Orthorhombic TaMo3S8 from first principles

The starting structure is that of MoS2 (P6_3/mmc), with 1/4 of the Mo replaced by Ta in one ordered arrangement.

Structure relaxed by r2SCAN+D3(BJ) in our DFT code. Relaxed separately: PBE+D3(BJ) (our DFT code).

Computing times, on virtual CPUs of a shared Intel Xeon (Granite Rapids) server
Method | k-points | One run
r2SCAN+D3(BJ) (our DFT code) | 9×3×5 | 2.9 min on 1 CPU
r2SCAN+D3(BJ) (VASP) | 9×3×5 | not given
PBE+D3(BJ) (our DFT code) | 9×3×5 | 93 s on 1 CPU
r2SCAN+rVV10 (VASP) | 9×3×5 | not given
One run is the wall time to compute the 12-atom cell from scratch, at fixed geometry with those k-points, plus any analysis of its bands, orbitals and charges, which differs between methods.

The density of states is a broadened average over interpolated bands, and can be 20% or more from the value at the Fermi level itself. The orbitals' densities at the program's own Fermi level add up to more than the r2SCAN+D3(BJ) density of states. Two such values in three are over 10% too low, and some by half. The formation energy's elemental references include the S8 molecule.

The crystal is orthorhombic, Pmm2 (No. 25), with a = 3.213 Å, b = 12.210 Å, c = 5.569 Å. Its sites are S 2h (1/2, 0.3741, 0.833), 2h (1/2, 0.1264, 0.170), 2g (0, 0.3741, 0.333), 2g (0, 0.1286, 0.664); Mo 1d (1/2, 1/2, 0.167), 1a (0, 0, 0.335), 1b (0, 1/2, 2/3); Ta 1c (1/2, 0, 0.830).

Property | r2SCAN+D3(BJ) | PBE+D3(BJ)
Formation energy (eV/atom) | −1.111 | −1.050
Volume per atom (Å³) | 18.20 | 17.58
Density of states within 0.4 eV of E_F (states/eV per atom) | 0.21 | 0.23

It has no band gap in r2SCAN+D3(BJ), and the states at the Fermi level are mainly Mo d, Ta d and S p.